Crystal record: Sn2Si6GeC7 (Imm2)

Sn2Si6GeC7 was built from SnSi3Ge4 (Amm2; itself made from SiGe by substitution) by replacing 87.5% of the Ge by C in an ordered pattern.

How was it computed?
Structure relaxed by PBE in the program GPAW. Relaxed separately: the machine-learned potential MACE-MPA-0.

Computing times, on virtual CPUs of a shared server
Method | k-points | One run
PBE (GPAW) | 6×6×6 | 2.7 min on 6 CPUs
MACE-MPA-0 | n/a | 1 s on 1 CPU
One run is the wall time to compute the 16-atom cell from scratch, at fixed geometry with those k-points, plus any analysis of its bands, orbitals and charges, which differs between methods.

The density of states is a broadened average over interpolated bands, and can be 20% or more from the value at the Fermi level itself. The formation energy's elemental references include diamond-cubic C.

What does the calculation predict?
Formation energy (eV/atom): PBE gives 0.411, MACE-MPA-0 gives 0.328
Volume per atom (Å³): PBE gives 13.14, MACE-MPA-0 gives 13.15
Bulk modulus (GPa): MACE-MPA-0 gives 136
Density of states within 0.4 eV of E_F (states/eV per atom): PBE gives 0.10

It has no band gap in PBE. The tight-binding model GFN1-xTB has no result, as it failed a test of convergence.

What is known of its stability?
At 0 K, MACE-MPA-0 finds no imaginary vibration at the zone centre. In PBE it is unstable against its elements.

Where are the atoms?
The crystal is orthorhombic (Imm2). Its primitive cell in extended XYZ format, in Å:
16
Lattice="-6.5628 0 0 3.2814 -3.3854 4.7306 -3.2814 3.3854 4.7306" pbc="T T T"
Si -4.922 -1.637 2.377
Si -4.922 1.512 7.208
Si -4.922 1.637 2.377
Si -4.922 -1.512 7.208
Si -0.011 0 4.714
Si -3.27 0 4.714
C -4.922 0 1.405
C 0.004 -1.546 3.465
C -3.285 -1.546 3.465
C -6.559 1.546 3.465
C -3.285 1.546 3.465
C -4.922 0 5.932
C -1.641 0 5.912
Ge -1.641 0 1.377
Sn -6.425 0 9.303
Sn -3.42 0 9.303